Trigonal Ta3Mo3Si2C4 from first principles

Ta3Mo3Si2C4 was modelled from Ta3Mo3Al2C4 (P3m1; itself made from Ta3AlC2 by substitution) by replacing Al by Si.

We optimised the atoms and lattice with plane-wave PBEsol in VASP, keeping the symmetry. For comparison we relaxed it with the machine-learned potential PET-OMat-S.

Computing times, on virtual CPUs of a shared server
Method | k-points | One run
PBEsol (VASP) | 11×11×2 | 4.5 min on 2 CPUs
PET-OMat-S | n/a | under 1 s on 1 CPU
One run is the wall time to compute the 12-atom cell from scratch, at fixed geometry with those k-points, plus any analysis of its bands, orbitals and charges, which differs between methods.

The density of states is a broadened average over interpolated bands, and can be 20% or more from the value at the Fermi level itself. The formation energy's elemental references include diamond-cubic C.

The crystal is trigonal (P3m1). Its primitive cell in POSCAR format:
Ta3Mo3Si2C4
1.0
3.1002 0 0
-1.5501 2.6848 0
0 0 17.5557
C Si Mo Ta
4 2 3 3
Direct
0.6667 0.3333 0.4222
0.6667 0.3333 0.0754
0.3333 0.6667 0.5709
0.3333 0.6667 0.9272
0 0 0.2488
0 0 0.7555
0.3333 0.6667 0.1411
0.3333 0.6667 0.3576
0.6667 0.3333 0.861
0.6667 0.3333 0.6423
0 0 0.4966
0 0 0.0014

At 0 K, PET-OMat-S finds no imaginary vibration in a supercell of 48 atoms.

Method | Formation energy (eV/atom) | Volume per atom (Å³) | Bulk modulus (GPa) | Density of states within 0.4 eV of E_F (states/eV per atom)
PBEsol | −0.422 | 12.18 | n/a | 0.48
PET-OMat-S | −0.388 | 12.45 | 247 | n/a

It has no band gap in PBEsol, and the states at the Fermi level are mainly Mo d and Ta d.